Relaxed structures: Cd5Hg2ZnSe8

One point defect at a time was put into Cd5Hg2ZnSe8: Se vacancy (site 1 of 8); Se vacancy (site 2 of 8); Cd vacancy (site 2 of 5). The perfect cell has 32 atoms. Its lattice was held, and the atoms relaxed.

A neutral Se vacancy (site 1 of 8) in Cd5Hg2ZnSe8 (P1), 32-atom cell, relaxed in r2SCAN:
31
Lattice="7.9679 -2.1485 0.0069 -0.0001 -8.5945 -0.0007 -0.9722 2.1475 -13.1836" pbc="T T T"
Se 3.577 -4.417 -12.134
Se 3.542 0.028 -12.063
Se 6.989 -6.415 -11.591
Se 6.881 -2.179 -11.633
Zn 5.797 -0.008 -10.988
Zn 5.768 -4.325 -10.886
Cd 1.45 -4.282 -10.514
Cd 1.318 -0.019 -10.502
Se 1.682 -6.452 -8.995
Se 1.682 -2.148 -8.965
Se 5.473 -8.575 -8.544
Se 5.373 -4.307 -8.465
Cd 4.043 -6.5 -7.801
Cd 4.072 -2.09 -7.821
Cd -0.222 -6.416 -7.166
Cd -0.274 -2.181 -7.181
Se -0.06 -0.007 -5.685
Se -0.174 -4.295 -5.597
Se 3.657 -2.093 -5.163
Se 3.581 -6.567 -5.134
Cd 2.329 -4.305 -5.008
Cd 2.145 -0.079 -4.226
Hg 5.975 -2.16 -3.823
Hg 5.735 -6.523 -3.591
Se 6.387 -4.312 -2.359
Se 6.423 -8.638 -2.238
Se 1.899 -8.793 -1.627
Hg 1.246 -2.673 -1.323
Hg 0.573 -5.195 -0.791
Cd 4.343 -8.692 -0.628
Cd 5.132 -4.314 -0.119

A neutral Se vacancy (site 1 of 8) in Cd5Hg2ZnSe8 (P1), 32-atom cell, relaxed in PBEsol:
31
Lattice="7.9032 -2.1305 0.0077 -0.0017 -8.5285 -0.0013 -0.9657 2.1299 -13.0695" pbc="T T T"
Se 3.55 -4.396 -12.025
Se 3.511 0.037 -11.965
Se 6.837 -2.163 -11.55
Se 6.939 -6.374 -11.495
Zn 5.756 -0.004 -10.9
Zn 5.732 -4.298 -10.799
Cd 1.439 -4.253 -10.422
Cd 1.316 -0.023 -10.412
Se 1.675 -6.407 -8.92
Se 1.675 -2.134 -8.889
Se 5.43 -8.516 -8.469
Se 5.334 -4.274 -8.389
Cd 4.016 -6.451 -7.729
Cd 4.04 -2.078 -7.743
Cd -0.216 -6.373 -7.11
Cd -0.265 -2.164 -7.122
Se -0.173 -4.266 -5.553
Se -0.047 -0.01 -5.633
Se 3.561 -6.527 -5.089
Se 3.631 -2.073 -5.108
Cd 2.319 -4.277 -4.965
Cd 2.136 -0.079 -4.171
Hg 5.937 -2.151 -3.795
Hg 5.721 -6.471 -3.588
Se 6.342 -4.28 -2.327
Se 6.367 -8.577 -2.22
Se 1.852 -8.684 -1.595
Hg 1.146 -2.605 -1.255
Hg 0.532 -5.16 -0.809
Cd 4.288 -8.621 -0.64
Cd 5.053 -4.286 -0.118

A neutral Se vacancy (site 2 of 8) in Cd5Hg2ZnSe8 (P1), 32-atom cell, relaxed in r2SCAN:
31
Lattice="7.9679 -2.1485 0.0069 -0.0001 -8.5945 -0.0007 -0.9722 2.1475 -13.1836" pbc="T T T"
Se 3.642 -0.05 -12.155
Se 3.619 -4.456 -12.136
Se 6.96 -2.198 -11.728
Se 7.063 -6.488 -11.631
Zn 5.86 -4.362 -10.983
Zn 5.862 -0.019 -11.005
Cd 1.453 -0.012 -10.583
Cd 1.493 -4.358 -10.462
Se 1.741 -2.148 -9.013
Se 1.805 -6.507 -8.941
Se 5.538 -8.583 -8.541
Se 5.517 -4.3 -8.53
Cd 4.131 -2.132 -7.847
Cd 4.181 -6.445 -7.684
Cd -0.146 -6.363 -7.155
Cd -0.155 -2.176 -7.153
Se 0.139 0.032 -5.663
Se -0.004 -4.253 -5.521
Se 3.68 -2.107 -5.2
Se 3.94 -6.381 -4.979
Cd 2.384 -4.328 -4.341
Cd 2.45 -8.489 -4.237
Hg 6.021 -1.539 -4.194
Hg 6.164 -5.968 -3.362
Se 6.296 -8.531 -2.217
Se 1.977 -4.216 -1.709
Se 1.812 -0.326 -1.719
Hg 7.38 -4.701 -1.248
Hg 0.907 -6.554 -1.127
Cd 4.199 -8.71 -0.607
Cd 4.167 -4.414 -0.305

A neutral Se vacancy (site 2 of 8) in Cd5Hg2ZnSe8 (P1), 32-atom cell, relaxed in PBEsol:
31
Lattice="7.9032 -2.1305 0.0077 -0.0017 -8.5285 -0.0013 -0.9657 2.1299 -13.0695" pbc="T T T"
Se 3.614 -0.071 -12.07
Se 3.589 -4.429 -12.043
Se 6.912 -2.179 -11.627
Se 7.008 -6.437 -11.525
Zn 5.811 -4.323 -10.888
Zn 5.812 -0.021 -10.91
Cd 1.453 -0.02 -10.501
Cd 1.492 -4.318 -10.377
Se 1.789 -6.457 -8.871
Se 1.726 -2.131 -8.931
Se 5.484 -8.51 -8.461
Se 5.464 -4.262 -8.447
Cd 4.093 -2.109 -7.766
Cd 4.136 -6.39 -7.607
Cd -0.148 -6.304 -7.098
Cd -0.158 -2.15 -7.092
Se 0.146 0.042 -5.619
Se -0.02 -4.211 -5.467
Se 3.634 -2.084 -5.145
Se 3.902 -6.324 -4.923
Cd 2.35 -4.292 -4.295
Cd 2.424 -8.414 -4.188
Hg 5.971 -1.53 -4.167
Hg 6.114 -5.952 -3.326
Se 6.236 -8.465 -2.19
Se 1.953 -4.176 -1.683
Se 1.765 -0.336 -1.695
Hg 7.362 -4.666 -1.237
Hg 0.872 -6.499 -1.098
Cd 4.142 -8.653 -0.599
Cd 4.208 -4.4 -0.379

A neutral Cd vacancy (site 2 of 5) in Cd5Hg2ZnSe8 (P1), 32-atom cell, relaxed in r2SCAN:
31
Lattice="7.9679 -2.1485 0.0069 -0.0001 -8.5945 -0.0007 -0.9722 2.1475 -13.1836" pbc="T T T"
Se 3.599 -4.29 -12.125
Se 3.594 -0.005 -12.138
Se 7.012 -6.445 -11.576
Se 7.013 -2.153 -11.57
Zn 5.803 -4.301 -10.955
Zn 5.796 -0.002 -10.977
Cd 1.493 -4.296 -10.46
Cd 1.491 -0.008 -10.46
Se 1.725 -6.45 -8.939
Se 1.756 -2.151 -8.931
Se 5.464 -8.587 -8.517
Se 5.475 -4.307 -8.504
Cd 4.082 -6.451 -7.687
Cd 4.122 -2.149 -7.666
Cd -0.225 -6.38 -7.113
Cd -0.199 -2.231 -7.119
Se 0.001 -0.008 -5.637
Se 0.169 -4.31 -5.543
Se 3.588 -6.301 -5.094
Se 3.584 -2.266 -5.085
Cd 2.412 -8.582 -4.411
Hg 5.979 -6.444 -4.059
Hg 5.904 -2.17 -3.896
Se 6.228 -8.572 -2.35
Se 6.256 -4.327 -2.321
Se 2.046 -4.292 -1.941
Se 1.957 -8.582 -1.739
Hg 0.639 -6.308 -1.048
Hg 0.663 -2.272 -1.032
Cd 4.322 -8.584 -0.503
Cd 4.277 -4.302 -0.524

A neutral Cd vacancy (site 2 of 5) in Cd5Hg2ZnSe8 (P1), 32-atom cell, relaxed in PBEsol:
31
Lattice="7.9032 -2.1305 0.0077 -0.0017 -8.5285 -0.0013 -0.9657 2.1299 -13.0695" pbc="T T T"
Se 3.561 -4.253 -12.027
Se 3.557 -0.009 -12.04
Se 6.958 -6.395 -11.486
Se 6.96 -2.136 -11.476
Zn 5.754 -4.268 -10.861
Zn 5.748 -0.001 -10.878
Cd 1.478 -4.262 -10.368
Cd 1.479 -0.008 -10.366
Se 1.707 -6.4 -8.857
Se 1.743 -2.135 -8.847
Se 5.412 -8.52 -8.427
Se 5.428 -4.276 -8.419
Cd 4.041 -6.4 -7.601
Cd 4.086 -2.135 -7.579
Cd -0.227 -6.319 -7.044
Cd -0.199 -2.222 -7.05
Se 0.004 -0.006 -5.588
Se 0.194 -4.276 -5.472
Se 3.542 -6.223 -5.03
Se 3.534 -2.286 -5.021
Cd 2.412 -8.518 -4.393
Hg 5.93 -6.391 -4.02
Hg 5.86 -2.15 -3.867
Se 6.178 -8.504 -2.335
Se 6.205 -4.293 -2.303
Se 2.027 -4.258 -1.976
Se 1.939 -8.519 -1.739
Hg 0.64 -6.262 -1.051
Hg 0.662 -2.254 -1.029
Cd 4.282 -8.517 -0.504
Cd 4.223 -4.268 -0.535
